Relaxed structures: MnFePtNi

Films of MnFePtNi with (11-20) faces were cut to different thicknesses. Each has the bulk's composition, and bare surfaces. The in-plane lattice was held at the bulk's, and all atoms relaxed.

The (11-20) surface of MnFePtNi (R3m), 4.0 Å film, spin-polarized, not the ground state, relaxed in PBEsol:
12
Lattice="8.3673 0.0001 0 -0.8524 4.5463 0 0 0 15.6705" pbc="T T F"
Mn 1.861 1.072 6.397
Pt 3.353 4.497 6.493
Fe 7.858 2.341 6.674
Ni 5.712 3.449 6.711
Fe 0.001 0.052 7.835
Ni 6.132 1.183 7.835
Pt 3.712 2.199 7.835
Mn 1.434 3.397 7.835
Fe 7.858 2.341 8.996
Ni 5.712 3.449 8.96
Pt 3.353 4.497 9.177
Mn 1.861 1.072 9.274

The (11-20) surface of MnFePtNi (R3m), 5.3 Å film, spin-polarized, not the ground state, relaxed in PBEsol:
16
Lattice="8.3673 0.0001 0 -0.8524 4.5463 0 0 0 17.0058" pbc="T T F"
Mn 1.857 1.099 6.361
Pt 3.358 4.497 6.499
Fe 7.873 2.331 6.762
Ni 5.732 3.425 6.825
Pt 3.72 2.206 7.742
Fe 8.343 0.055 7.814
Ni 6.138 1.141 7.787
Mn 1.405 3.431 7.823
Mn 1.831 1.158 9.183
Fe 7.917 2.328 9.192
Ni 5.712 3.414 9.219
Pt 3.294 4.479 9.264
Fe 8.3 0.058 10.244
Ni 6.158 1.152 10.181
Pt 3.785 2.224 10.506
Mn 1.431 3.372 10.645

The (11-20) surface of MnFePtNi (R3m), 6.7 Å film, spin-polarized, not the ground state, relaxed in PBEsol:
20
Lattice="8.3673 0.0001 0 -0.8524 4.5463 0 0 0 18.3411" pbc="T T F"
Mn 1.846 1.084 6.347
Pt 3.37 4.516 6.512
Fe 7.873 2.301 6.755
Ni 5.735 3.442 6.817
Pt 3.719 2.219 7.742
Fe 8.349 0.032 7.849
Mn 1.402 3.411 7.786
Ni 6.149 1.177 7.883
Mn 1.799 1.149 9.171
Fe 7.89 2.3 9.171
Ni 5.741 3.417 9.171
Pt 3.326 4.508 9.171
Fe 8.349 0.032 10.493
Ni 6.149 1.177 10.458
Pt 3.719 2.219 10.599
Mn 1.402 3.411 10.555
Ni 5.735 3.442 11.524
Fe 7.873 2.301 11.586
Pt 3.37 4.516 11.829
Mn 1.846 1.084 11.994

The (11-20) surface of MnFePtNi (R3m), 8.0 Å film, spin-polarized, not the ground state, relaxed in PBEsol:
24
Lattice="8.3673 0.0001 0 -0.8524 4.5463 0 0 0 19.6763" pbc="T T F"
Mn 1.855 1.09 6.334
Pt 3.377 4.515 6.491
Fe 7.867 2.288 6.796
Ni 5.734 3.433 6.852
Pt 3.719 2.216 7.74
Mn 1.408 3.421 7.778
Fe 8.343 0.028 7.862
Ni 6.141 1.17 7.93
Mn 1.795 1.152 9.131
Fe 7.9 2.31 9.213
Ni 5.748 3.426 9.23
Pt 3.326 4.502 9.181
Ni 6.175 1.153 10.447
Fe 8.326 0.037 10.464
Pt 3.752 2.229 10.496
Mn 1.369 3.426 10.545
Ni 5.714 3.443 11.747
Fe 7.917 2.301 11.815
Mn 1.834 1.148 11.899
Pt 3.293 4.489 11.936
Ni 6.161 1.16 12.824
Fe 8.294 0.015 12.88
Pt 3.803 2.242 13.186
Mn 1.429 3.363 13.342
